Relaxed structures: AlCl3

One point defect at a time was put into AlCl3: Cl vacancy; Li interstitial. The perfect cell has 32 atoms. Its lattice was held, and the atoms relaxed.

AlCl3 (R-3), relaxed in r2SCAN+D3(BJ):
{"group": "R-3", "cell": {"a": 5.923, "c": 17.487}, "sites": [["Al", "6c", 0, 0, 0.1666], ["Cl", "18f", 0.0004, 0.3576, 0.4243]]}

AlCl3 (R-3), relaxed in r2SCAN+rVV10:
{"group": "R-3", "cell": {"a": 5.92, "c": 17.408}, "sites": [["Al", "6c", 0, 0, 0.1666], ["Cl", "18f", 0.0004, 0.6435, 0.4239]]}

A neutral Cl vacancy in AlCl3 (R-3), 32-atom cell, spin-polarized, relaxed in r2SCAN+D3(BJ):
31
Lattice="0 6.8391 5.829 -5.9228 -3.4196 5.829 5.9228 -3.4196 5.829" pbc="T T T"
Al 0.016 0.057 2.933
Cl -1.078 1.635 4.23
Cl -0.828 -1.681 4.267
Cl 1.889 0.322 4.265
Cl -2.012 -0.003 7.24
Cl -1.914 -3.312 7.442
Cl 4.035 -3.286 7.432
Cl 1.055 -1.874 7.404
Cl -4.866 -1.757 7.409
Cl 3.766 0.004 7.402
Cl 1.048 1.886 7.407
Cl -1.922 3.308 7.456
Cl 0.861 5.169 7.471
Al 2.942 -1.707 8.735
Al -2.919 -1.597 8.662
Al -2.925 1.587 8.675
Al 2.938 1.712 8.741
Al -0.009 -3.438 8.758
Al -0.017 3.437 8.773
Cl -1.054 -1.778 10.045
Cl 2.074 0 10.047
Cl -0.824 -5.149 10.093
Cl 1.896 -3.298 10.07
Cl -1.059 1.773 10.057
Cl 4.831 1.8 10.078
Cl -4.035 3.092 10.107
Cl 1.892 3.292 10.086
Cl 1.042 -1.669 13.254
Cl -1.892 -0.13 13.265
Cl 0.865 1.658 13.293
Al 0.015 -0.056 14.6

A neutral Cl vacancy in AlCl3 (R-3), 32-atom cell, spin-polarized, relaxed in rVV10:
31
Lattice="0 6.9053 5.7759 -5.9802 -3.4526 5.7759 5.9802 -3.4526 5.7759" pbc="T T T"
Al 0.018 0.058 2.908
Cl -1.084 1.659 4.216
Cl -0.846 -1.699 4.255
Cl 1.903 0.305 4.262
Cl -2.018 -0.001 7.148
Cl -1.936 -3.35 7.35
Cl 4.072 -3.322 7.337
Cl 1.062 -1.888 7.31
Cl -4.916 -1.768 7.317
Cl 3.805 0.003 7.305
Cl 1.053 1.906 7.31
Cl -1.945 3.352 7.361
Cl 0.875 5.219 7.376
Al -2.942 -1.619 8.587
Al -2.948 1.615 8.589
Al -0.008 -3.475 8.681
Al 2.971 -1.724 8.654
Al 2.964 1.728 8.659
Al -0.015 3.475 8.696
Cl -0.842 -5.199 10.028
Cl 1.92 -3.339 10.004
Cl -1.056 -1.799 9.991
Cl 2.087 0 9.982
Cl -1.067 1.788 9.997
Cl 4.878 1.811 10.013
Cl -4.075 3.134 10.047
Cl 1.915 3.328 10.023
Cl 1.046 -1.693 13.109
Cl -1.915 -0.127 13.115
Cl 0.878 1.671 13.144
Al 0.014 -0.056 14.469

A neutral Cl vacancy in AlCl3 (R-3), 32-atom cell, spin-polarized, relaxed in r2SCAN+rVV10:
31
Lattice="0 6.8355 5.8027 -5.9197 -3.4177 5.8027 5.9197 -3.4177 5.8027" pbc="T T T"
Al 0.016 0.055 2.919
Cl -1.074 1.635 4.218
Cl -0.833 -1.682 4.253
Cl 1.89 0.311 4.254
Cl -2.009 -0.002 7.205
Cl -1.916 -3.311 7.402
Cl 4.031 -3.287 7.391
Cl 1.053 -1.867 7.365
Cl -4.865 -1.756 7.37
Cl 3.77 0.004 7.363
Cl 1.045 1.881 7.368
Cl -1.923 3.309 7.415
Cl 0.863 5.164 7.43
Al -2.918 -1.598 8.627
Al -2.924 1.59 8.636
Al -0.009 -3.435 8.718
Al 2.942 -1.706 8.696
Al 2.937 1.71 8.701
Al -0.017 3.434 8.733
Cl 1.898 -3.3 10.03
Cl -1.051 -1.777 10.009
Cl 2.071 0 10.01
Cl -1.057 1.77 10.019
Cl 4.831 1.797 10.039
Cl 1.893 3.293 10.047
Cl -0.829 -5.145 10.052
Cl -4.03 3.1 10.067
Cl 1.04 -1.668 13.187
Cl -1.894 -0.126 13.198
Cl 0.867 1.659 13.224
Al 0.014 -0.053 14.533

A neutral Li interstitial in AlCl3 (R-3), 32-atom cell, spin-polarized, relaxed in r2SCAN+D3(BJ):
{"group": "R-3", "cell": {"a": 11.846, "c": 17.487}, "sites": [["Al", "6c", 0, 0, 0.1665], ["Al", "18f", 0.0054, 0.5026, 0.8332], ["Cl", "18f", 0.0002, 0.3217, 0.4239], ["Cl", "18f", 0.0003, 0.1767, 0.5772], ["Cl", "18f", 0.0108, 0.1655, 0.2438], ["Cl", "18f", 0.0115, 0.8456, 0.0894], ["Li", "3b", 0, 0, 0.5]]}

A neutral Li interstitial in AlCl3 (R-3), 32-atom cell, spin-polarized, relaxed in rVV10 (doubtful):
{"group": "R-3", "cell": {"a": 11.96, "c": 17.328}, "sites": [["Al", "6c", 0, 0, 0.1665], ["Al", "18f", 0.006, 0.5028, 0.8332], ["Cl", "18f", 0.0002, 0.3233, 0.4225], ["Cl", "18f", 0.0004, 0.1755, 0.5786], ["Cl", "18f", 0.0092, 0.1654, 0.2452], ["Cl", "18f", 0.0101, 0.844, 0.0879], ["Li", "3b", 0, 0, 0.5]]}

A neutral Li interstitial in AlCl3 (R-3), 32-atom cell, spin-polarized, relaxed in r2SCAN+rVV10 (doubtful):
{"group": "R-3", "cell": {"a": 11.839, "c": 17.408}, "sites": [["Al", "6c", 0, 0, 0.1665], ["Al", "18f", 0.0053, 0.5025, 0.8333], ["Cl", "18f", 0.0002, 0.323, 0.4237], ["Cl", "18f", 0.0003, 0.1759, 0.5776], ["Cl", "18f", 0.0094, 0.1648, 0.2437], ["Cl", "18f", 0.0102, 0.8449, 0.0895], ["Li", "3b", 0, 0, 0.5]]}
